Relaxed structures: HgSiN2

The crystal structure of HgSiN2 at 2.5 GPa was changed from I-42d to R-3m or Pna21. The composition was held, and the atoms and the lattice relaxed at 2.5 GPa within each structure's symmetry.

HgSiN2 (R-3m), at 2.5 GPa, relaxed in PBE (Quantum ESPRESSO):
{"group": "R-3m", "cell": {"a": 2.91, "c": 17.797}, "sites": [["Hg", "3a", 0, 0, 0], ["N", "6c", 0, 0, 0.2194], ["Si", "3b", 0, 0, 0.5]]}

HgSiN2 (Pna21), at 2.5 GPa, relaxed in PBE (Quantum ESPRESSO):
{"group": "Pna2_1", "cell": {"a": 5.436, "b": 6.764, "c": 5.372}, "sites": [["Hg", "4a", 0.0645, 0.6272, 0.0012], ["N", "4a", 0.0357, 0.0759, 0.3191], ["N", "4a", 0.1284, 0.6728, 0.4264], ["Si", "4a", 0.0608, 0.1239, 0.9993]]}
